Relaxed structures: W3NbS4Te4

Biaxial strain was applied to W3NbS4Te4 in the (0001) plane. Positive strain is tensile. The atoms and the rest of the lattice relaxed, so that the only stress is the imposed one.

W3NbS4Te4 (P3m1), -1.2% biaxial strain in the (0001) plane, relaxed in r2SCAN+D3(BJ) (VASP):
{"group": "P3m1", "cell": {"a": 3.342, "c": 26.348}, "sites": [["Nb", "1a", 0, 0, 0.1336], ["S", "1a", 0, 0, 0.4363], ["S", "1a", 0, 0, 0.9349], ["S", "1c", "2/3", "1/3", 0.19], ["S", "1c", "2/3", "1/3", 0.6854], ["Te", "1a", 0, 0, 0.3083], ["Te", "1a", 0, 0, 0.8069], ["Te", "1c", "2/3", "1/3", 0.0579], ["Te", "1c", "2/3", "1/3", 0.5573], ["W", "1a", 0, 0, 0.6296], ["W", "1c", "2/3", "1/3", 0.3805], ["W", "1c", "2/3", "1/3", 0.8792]]}

W3NbS4Te4 (P3m1), -1.2% biaxial strain in the (0001) plane, relaxed in PBE+D3(BJ) (VASP):
{"group": "P3m1", "cell": {"a": 3.313, "c": 25.72}, "sites": [["Nb", "1a", 0, 0, 0.134], ["S", "1a", 0, 0, 0.4387], ["S", "1a", 0, 0, 0.9371], ["S", "1c", "2/3", "1/3", 0.1925], ["S", "1c", "2/3", "1/3", 0.6876], ["Te", "1a", 0, 0, 0.3057], ["Te", "1a", 0, 0, 0.8043], ["Te", "1c", "2/3", "1/3", 0.0552], ["Te", "1c", "2/3", "1/3", 0.5547], ["W", "1a", 0, 0, 0.6298], ["W", "1c", "2/3", "1/3", 0.3809], ["W", "1c", "2/3", "1/3", 0.8795]]}

W3NbS4Te4 (P3m1), +1.2% biaxial strain in the (0001) plane, relaxed in r2SCAN+D3(BJ) (VASP):
{"group": "P3m1", "cell": {"a": 3.423, "c": 26.104}, "sites": [["Nb", "1a", 0, 0, 0.1336], ["S", "1a", 0, 0, 0.436], ["S", "1a", 0, 0, 0.9342], ["S", "1c", "2/3", "1/3", 0.1894], ["S", "1c", "2/3", "1/3", 0.6847], ["Te", "1a", 0, 0, 0.3091], ["Te", "1a", 0, 0, 0.8075], ["Te", "1c", "2/3", "1/3", 0.0585], ["Te", "1c", "2/3", "1/3", 0.5577], ["W", "1a", 0, 0, 0.6294], ["W", "1c", "2/3", "1/3", 0.3808], ["W", "1c", "2/3", "1/3", 0.8792]]}

W3NbS4Te4 (P3m1), +1.2% biaxial strain in the (0001) plane, relaxed in PBE+D3(BJ) (VASP):
{"group": "P3m1", "cell": {"a": 3.394, "c": 25.474}, "sites": [["Nb", "1a", 0, 0, 0.1337], ["S", "1a", 0, 0, 0.4379], ["S", "1a", 0, 0, 0.9366], ["S", "1c", "2/3", "1/3", 0.1915], ["S", "1c", "2/3", "1/3", 0.687], ["Te", "1a", 0, 0, 0.3062], ["Te", "1a", 0, 0, 0.8051], ["Te", "1c", "2/3", "1/3", 0.0561], ["Te", "1c", "2/3", "1/3", 0.5553], ["W", "1a", 0, 0, 0.6298], ["W", "1c", "2/3", "1/3", 0.3809], ["W", "1c", "2/3", "1/3", 0.8797]]}

W3NbS4Te4 (P3m1), +2.4% biaxial strain in the (0001) plane, relaxed in r2SCAN+D3(BJ) (VASP):
{"group": "P3m1", "cell": {"a": 3.464, "c": 25.981}, "sites": [["Nb", "1a", 0, 0, 0.1335], ["S", "1a", 0, 0, 0.4357], ["S", "1a", 0, 0, 0.934], ["S", "1c", "2/3", "1/3", 0.1889], ["S", "1c", "2/3", "1/3", 0.6846], ["Te", "1a", 0, 0, 0.3093], ["Te", "1a", 0, 0, 0.8078], ["Te", "1c", "2/3", "1/3", 0.0586], ["Te", "1c", "2/3", "1/3", 0.5581], ["W", "1a", 0, 0, 0.6295], ["W", "1c", "2/3", "1/3", 0.3808], ["W", "1c", "2/3", "1/3", 0.8793]]}

W3NbS4Te4 (P3m1), +2.4% biaxial strain in the (0001) plane, relaxed in PBE+D3(BJ) (VASP):
{"group": "P3m1", "cell": {"a": 3.434, "c": 25.358}, "sites": [["Nb", "1a", 0, 0, 0.1337], ["S", "1a", 0, 0, 0.4378], ["S", "1a", 0, 0, 0.9363], ["S", "1c", "2/3", "1/3", 0.1911], ["S", "1c", "2/3", "1/3", 0.6866], ["Te", "1a", 0, 0, 0.3067], ["Te", "1a", 0, 0, 0.8054], ["Te", "1c", "2/3", "1/3", 0.0563], ["Te", "1c", "2/3", "1/3", 0.5555], ["W", "1a", 0, 0, 0.6298], ["W", "1c", "2/3", "1/3", 0.3811], ["W", "1c", "2/3", "1/3", 0.8797]]}

W3NbS4Te4 (P3m1), +2.4% biaxial strain in the (0001) plane, other dimensions held, relaxed in r2SCAN+D3(BJ) (VASP):
{"group": "P3m1", "cell": {"a": 3.464, "c": 26.22}, "sites": [["Nb", "1a", 0, 0, 0.1337], ["S", "1a", 0, 0, 0.4352], ["S", "1a", 0, 0, 0.9335], ["S", "1c", "2/3", "1/3", 0.1886], ["S", "1c", "2/3", "1/3", 0.6839], ["Te", "1a", 0, 0, 0.3098], ["Te", "1a", 0, 0, 0.8083], ["Te", "1c", "2/3", "1/3", 0.0594], ["Te", "1c", "2/3", "1/3", 0.5585], ["W", "1a", 0, 0, 0.6293], ["W", "1c", "2/3", "1/3", 0.3807], ["W", "1c", "2/3", "1/3", 0.8792]]}

W3NbS4Te4 (P3m1), +2.4% biaxial strain in the (0001) plane, other dimensions held, relaxed in PBE+D3(BJ) (VASP):
{"group": "P3m1", "cell": {"a": 3.434, "c": 25.589}, "sites": [["Nb", "1a", 0, 0, 0.1339], ["S", "1a", 0, 0, 0.4371], ["S", "1a", 0, 0, 0.9358], ["S", "1c", "2/3", "1/3", 0.1908], ["S", "1c", "2/3", "1/3", 0.6861], ["Te", "1a", 0, 0, 0.3071], ["Te", "1a", 0, 0, 0.8059], ["Te", "1c", "2/3", "1/3", 0.0571], ["Te", "1c", "2/3", "1/3", 0.5561], ["W", "1a", 0, 0, 0.6297], ["W", "1c", "2/3", "1/3", 0.3809], ["W", "1c", "2/3", "1/3", 0.8796]]}
